Relaxed structures: W4Se5Te3

Biaxial strain was applied to W4Se5Te3 in the (0001) plane. Positive strain is tensile. The atoms and the rest of the lattice relaxed, so that the only stress is the imposed one.

W4Se5Te3 (P3m1), -1.5% biaxial strain in the (0001) plane, relaxed in PBE+D3(BJ) (VASP):
{"group": "P3m1", "cell": {"a": 3.31, "c": 26.462}, "sites": [["Se", "1b", "1/3", "2/3", 0.3073], ["Se", "1b", "1/3", "2/3", 0.9409], ["Se", "1c", "2/3", "1/3", 0.1938], ["Se", "1c", "2/3", "1/3", 0.5607], ["Se", "1c", "2/3", "1/3", 0.6874], ["Te", "1b", "1/3", "2/3", 0.4426], ["Te", "1b", "1/3", "2/3", 0.8056], ["Te", "1c", "2/3", "1/3", 0.0585], ["W", "1b", "1/3", "2/3", 0.131], ["W", "1b", "1/3", "2/3", 0.624], ["W", "1c", "2/3", "1/3", 0.3702], ["W", "1c", "2/3", "1/3", 0.878]]}

W4Se5Te3 (P3m1), -0.75% biaxial strain in the (0001) plane, relaxed in PBE+D3(BJ) (VASP):
{"group": "P3m1", "cell": {"a": 3.335, "c": 26.38}, "sites": [["Se", "1b", "1/3", "2/3", 0.3074], ["Se", "1b", "1/3", "2/3", 0.9408], ["Se", "1c", "2/3", "1/3", 0.1937], ["Se", "1c", "2/3", "1/3", 0.5608], ["Se", "1c", "2/3", "1/3", 0.6872], ["Te", "1b", "1/3", "2/3", 0.4424], ["Te", "1b", "1/3", "2/3", 0.8058], ["Te", "1c", "2/3", "1/3", 0.0587], ["W", "1b", "1/3", "2/3", 0.131], ["W", "1b", "1/3", "2/3", 0.624], ["W", "1c", "2/3", "1/3", 0.3702], ["W", "1c", "2/3", "1/3", 0.8781]]}

W4Se5Te3 (P3m1), +0.75% biaxial strain in the (0001) plane, relaxed in PBE+D3(BJ) (VASP):
{"group": "P3m1", "cell": {"a": 3.385, "c": 26.218}, "sites": [["Se", "1b", "1/3", "2/3", 0.3077], ["Se", "1b", "1/3", "2/3", 0.9405], ["Se", "1c", "2/3", "1/3", 0.1934], ["Se", "1c", "2/3", "1/3", 0.5611], ["Se", "1c", "2/3", "1/3", 0.6869], ["Te", "1b", "1/3", "2/3", 0.4419], ["Te", "1b", "1/3", "2/3", 0.8062], ["Te", "1c", "2/3", "1/3", 0.0591], ["W", "1b", "1/3", "2/3", 0.131], ["W", "1b", "1/3", "2/3", 0.624], ["W", "1c", "2/3", "1/3", 0.3701], ["W", "1c", "2/3", "1/3", 0.8781]]}

W4Se5Te3 (P3m1), +1.5% biaxial strain in the (0001) plane, relaxed in PBE+D3(BJ) (VASP):
{"group": "P3m1", "cell": {"a": 3.411, "c": 26.124}, "sites": [["Se", "1b", "1/3", "2/3", 0.3076], ["Se", "1b", "1/3", "2/3", 0.9404], ["Se", "1c", "2/3", "1/3", 0.1934], ["Se", "1c", "2/3", "1/3", 0.5612], ["Se", "1c", "2/3", "1/3", 0.6867], ["Te", "1b", "1/3", "2/3", 0.4415], ["Te", "1b", "1/3", "2/3", 0.8064], ["Te", "1c", "2/3", "1/3", 0.0595], ["W", "1b", "1/3", "2/3", 0.1313], ["W", "1b", "1/3", "2/3", 0.624], ["W", "1c", "2/3", "1/3", 0.3698], ["W", "1c", "2/3", "1/3", 0.8782]]}

W4Se5Te3 (P3m1), +1.5% biaxial strain in the (0001) plane, other dimensions held, relaxed in PBE+D3(BJ) (VASP):
{"group": "P3m1", "cell": {"a": 3.411, "c": 26.298}, "sites": [["Se", "1b", "1/3", "2/3", 0.308], ["Se", "1b", "1/3", "2/3", 0.9401], ["Se", "1c", "2/3", "1/3", 0.1929], ["Se", "1c", "2/3", "1/3", 0.5616], ["Se", "1c", "2/3", "1/3", 0.6863], ["Te", "1b", "1/3", "2/3", 0.4412], ["Te", "1b", "1/3", "2/3", 0.8068], ["Te", "1c", "2/3", "1/3", 0.0598], ["W", "1b", "1/3", "2/3", 0.1312], ["W", "1b", "1/3", "2/3", 0.624], ["W", "1c", "2/3", "1/3", 0.3699], ["W", "1c", "2/3", "1/3", 0.8782]]}
